Relaxed structures: MgTa2O6

In MgTa2O6, every Mg atom was replaced by Ca, Co or Ni. Each began in the structure of MgTa2O6, and the atoms and the lattice relaxed within its symmetry.

CoTa2O6 (P42/mnm), spin-polarized, relaxed in PBEsol (VASP):
{"group": "P4_2/mnm", "cell": {"a": 4.753, "c": 9.003}, "sites": [["Co", "2a", 0, 0, 0], ["O", "4f", 0.1921, 0.8079, 0.5], ["O", "8j", 0.2047, 0.7953, 0.1729], ["Ta", "4e", 0, 0, 0.3297]]}
